Trigonal Be2BiBr from first principles

This crystal was modelled from Be2AsI (P3m1; itself made from CdTe by substitution) by replacing As by Bi, then replacing I by Br.

Structure relaxed by PBE+D3(BJ) in the program VASP. Relaxed separately: r2SCAN+D4 (VASP) and RPBE+D3 (GPAW).

Computing times, on virtual CPUs of a shared server
Method | k-points | One run
PBE+D3(BJ) (VASP) | 10×10×5 | not given
RPBE+D3 (GPAW) | 10×10×5 | 53 s on 2 CPUs
r2SCAN+D4 (VASP) | 10×10×5 | not given
HSE06 (VASP) | 5×5×3 | not given
One run is the wall time to compute the 4-atom cell from scratch, at fixed geometry with those k-points, plus any analysis of its bands, orbitals and charges, which differs between methods.

A machine-learned potential finds that this structure, once disturbed, distorts and gains at least 164 meV per atom. The density of states is a broadened average over interpolated bands, and can be 20% or more from the value at the Fermi level itself. The formation energy's elemental references include the Br2 molecule.

data_Be2BiBr
_symmetry_space_group_name_H-M 'P3m1'
_symmetry_Int_Tables_number 156
_cell_length_a 4.048
_cell_length_b 4.048
_cell_length_c 6.408
_cell_angle_alpha 90
_cell_angle_beta 90
_cell_angle_gamma 120
loop_
_atom_site_label
_atom_site_fract_x
_atom_site_fract_y
_atom_site_fract_z
Be1 0.3333 0.6667 0.9783
Be2 0.6667 0.3333 0.5136
Bi1 0.6667 0.3333 0.8872
Br1 0.3333 0.6667 0.3709

Property | Method and value
Formation energy (eV/atom) | PBE+D3(BJ) gives 0.259, r2SCAN+D4 gives 0.127
Volume per atom (Å³) | PBE+D3(BJ) gives 22.74, r2SCAN+D4 gives 25.11, RPBE+D3 gives 24.76
Density of states at E_F (states/eV per atom) | PBE+D3(BJ) gives 0.17, r2SCAN+D4 gives 0.10, RPBE+D3 gives 0.12
Highest phonon at Γ (cm⁻¹) | PBE+D3(BJ) gives 484, r2SCAN+D4 gives 525

It has no band gap in PBE+D3(BJ), and the states at the Fermi level are mainly Bi p and Be p.

At 0 K, PBE+D3(BJ) finds it unstable, with imaginary vibration at the zone centre (down to 73i cm⁻¹). In PBE+D3(BJ) it is unstable against its elements.